Relaxed structures: Cd4Zn4SeTe7

The amount of Al in Cd4Zn4SeTe7 was varied, by putting it in place of one Zn atom (site 2 of 4) in cells of 32 and 16 atoms. In each cell the atoms and the lattice relaxed.

Al substituting for Zn (site 2 of 4) in Cd4Zn4SeTe7 (Pm), 12.5% Al, relaxed in PBE (VASP):
32
Lattice="0 -9.0302 0 10.7386 0 -0.0623 -0.6427 4.5151 10.6892" pbc="T T T"
Te 9.287 -6.766 0.085
Te 9.287 -2.265 0.085
Zn 4.455 -4.515 0.948
Al 4.366 0 0.931
Te 2.895 -6.752 1.124
Te 2.895 -2.278 1.124
Cd 8.881 0 1.725
Cd 8.889 -4.515 1.761
Te 6.271 -4.515 2.934
Te 6.233 0 2.915
Zn 1.631 -6.784 3.544
Zn 1.631 -2.246 3.544
Te 0.19 -4.515 3.815
Te 0.158 0 3.814
Zn 6.009 -6.743 4.449
Zn 6.009 -2.287 4.449
Te 3.528 -2.257 5.44
Te 3.528 2.257 5.44
Cd 9.288 -4.515 6.139
Se 7.759 -2.255 6.242
Cd 9.294 0 6.16
Se 7.759 2.255 6.242
Cd 3.048 -4.515 7.102
Cd 3.073 0 7.111
Te 0.511 -4.515 8.359
Te 0.524 0 8.364
Cd 6.666 -2.226 8.712
Cd 6.666 2.226 8.712
Te 4.986 -4.515 9.246
Te 4.98 0 9.229
Zn 0.371 -2.263 9.829
Zn 0.371 2.263 9.829

Al substituting for Zn (site 2 of 4) in Cd4Zn4SeTe7 (Pm), 25% Al, relaxed in PBE (VASP):
16
Lattice="0 4.587 0 -0.6323 0 10.6421 10.7193 0 -0.0528" pbc="T T T"
Te 9.277 2.294 0.114
Al 4.374 0 0.947
Te 2.924 2.294 1.11
Cd 8.889 0 1.735
Te 6.234 0 2.92
Zn 1.609 2.294 3.551
Te 0.203 0 3.787
Zn 5.986 2.294 4.434
Te 3.514 2.294 5.445
Cd 9.259 0 6.12
Se 7.757 2.294 6.2
Cd 3.052 0 7.077
Te 0.516 0 8.342
Cd 6.678 2.294 8.675
Te 5.003 0 9.21
Zn 0.378 2.294 9.754
